Relaxed structures: Rb2BaSn2Se4

In Rb2BaSn2Se4, one Se atom in 12 (6-fold site) was replaced by P or Sb. All runs used one cell of 27 atoms, in which the atoms and the lattice relaxed.

Rb2BaSn2Se4 (C2/m), relaxed in r2SCAN (VASP):
{"group": "C2/m", "cell": {"a": 18.551, "b": 4.296, "c": 8.926, "beta": 118.44}, "sites": [["Ba", "2a", 0, 0, 0], ["Rb", "4i", 0.1172, 0, 0.5433], ["Se", "4i", 0.0502, 0.5, 0.7864], ["Se", "4i", 0.1939, 0, 0.2509], ["Sn", "4i", 0.1985, 0.5, 0.0514]]}

P substituting for Se (6-fold site) in Rb2BaSn2Se4 (C2/m), 1 in 12, relaxed in r2SCAN (VASP):
27
Lattice="-4.1774 0 7.9127 -9.2761 -6.3324 0.0996 9.2761 -6.3324 -0.0996" pbc="T T T"
Ba 0.042 -8.459 0.001
Ba 0.042 -4.206 0.001
Sn 3.505 -6.332 0.361
Sn -5.911 -8.228 0.523
Sn -5.911 -4.437 0.523
Se -1.841 -10.537 1.702
Se -1.808 -6.332 1.696
Se -1.841 -2.128 1.702
Se 2.605 -8.508 1.936
Se 2.605 -4.157 1.936
P -6.779 -6.332 2.015
Rb -4.059 -8.422 3.635
Rb 5.183 -6.332 3.563
Rb -4.059 -4.243 3.635
Rb -0.077 -8.465 4.273
Rb -9.358 -6.332 4.339
Rb -0.077 -4.2 4.273
Se 2.447 -6.332 5.897
Se -6.687 -8.386 5.952
Se -6.687 -4.279 5.952
Se -2.334 -10.567 6.176
Se -2.321 -6.332 6.219
Se -2.334 -2.098 6.176
Sn 1.594 -8.541 7.474
Sn 1.594 -4.123 7.474
Sn -7.621 -6.332 7.555
Ba 5.06 -6.332 7.778

P substituting for Se (6-fold site) in Rb2BaSn2Se4 (C2/m), 1 in 12, relaxed in PBEsol (GPAW):
27
Lattice="-4.1097 0 7.8035 -9.1489 -6.2567 0.0861 9.1489 -6.2567 -0.0861" pbc="T T T"
Ba 0.04 -8.358 -0.001
Ba 0.04 -4.155 -0.001
Sn 3.469 -6.257 0.343
Sn -5.821 -8.139 0.506
Sn -5.821 -4.375 0.506
Se -1.81 -10.412 1.709
Se -1.776 -6.257 1.695
Se -1.81 -2.102 1.709
Se 2.578 -8.4 1.934
Se 2.578 -4.114 1.934
P -6.68 -6.257 2.017
Rb 5.114 -6.257 3.519
Rb -3.991 -8.317 3.574
Rb -3.991 -4.196 3.574
Rb -0.072 -8.362 4.221
Rb -0.072 -4.152 4.221
Rb -9.231 -6.257 4.276
Se -6.592 -8.294 5.834
Se 2.408 -6.257 5.813
Se -6.592 -4.22 5.834
Se -2.293 -10.439 6.065
Se -2.29 -6.257 6.098
Se -2.293 -2.074 6.065
Sn 1.569 -8.448 7.39
Sn -7.513 -6.257 7.445
Sn 1.569 -4.065 7.39
Ba 5.005 -6.257 7.687

Sb substituting for Se (6-fold site) in Rb2BaSn2Se4 (C2/m), 1 in 12, relaxed in r2SCAN (VASP):
27
Lattice="-4.2067 0 7.9342 -9.3397 -6.3757 0.1011 9.3397 -6.3757 -0.1011" pbc="T T T"
Sn 3.495 -6.376 0.307
Sn -5.886 -8.515 0.483
Sn -5.886 -4.237 0.483
Se -1.853 -10.635 1.69
Se -1.81 -6.376 1.663
Se -1.853 -2.117 1.69
Se 2.583 -8.451 1.916
Se 2.583 -4.301 1.916
Sb -6.712 -6.376 2.292
Rb 5.178 -6.376 3.528
Rb -3.993 -8.557 3.667
Rb -3.993 -4.195 3.667
Rb -0.056 -8.513 4.272
Rb -0.056 -4.238 4.272
Rb -9.63 -6.376 4.479
Se 2.548 -6.376 5.87
Se -6.783 -8.546 5.977
Se -6.783 -4.205 5.977
Se -2.379 -10.607 6.206
Se -2.361 -6.376 6.205
Se -2.379 -2.145 6.206
Sn 1.625 -8.523 7.484
Sn 1.625 -4.229 7.484
Sn -7.694 -6.376 7.555
Ba 5.133 -6.376 7.788
Ba -4.211 -8.514 7.917
Ba -4.211 -4.238 7.917

Sb substituting for Se (6-fold site) in Rb2BaSn2Se4 (C2/m), 1 in 12, relaxed in PBEsol (GPAW):
27
Lattice="-4.1439 0 7.8073 -9.2154 -6.2985 0.0916 9.2154 -6.2985 -0.0916" pbc="T T T"
Sn 3.46 -6.298 0.302
Sn -5.802 -8.406 0.468
Sn -5.802 -4.191 0.468
Se -1.816 -10.507 1.692
Se -1.784 -6.298 1.671
Se -1.816 -2.09 1.692
Se 2.557 -8.352 1.916
Se 2.557 -4.245 1.916
Sb -6.617 -6.298 2.289
Rb 5.123 -6.298 3.475
Rb -3.931 -8.452 3.599
Rb -3.931 -4.145 3.599
Rb -0.063 -8.409 4.209
Rb -0.063 -4.187 4.209
Rb -9.5 -6.298 4.403
Se -6.696 -8.427 5.841
Se 2.513 -6.298 5.761
Se -6.696 -4.17 5.841
Se -2.347 -10.48 6.078
Se -2.329 -6.298 6.075
Se -2.347 -2.117 6.078
Sn 1.606 -8.424 7.371
Sn -7.601 -6.298 7.439
Sn 1.606 -4.173 7.371
Ba 5.077 -6.298 7.676
Ba -4.15 -8.407 7.789
Ba -4.15 -4.19 7.789
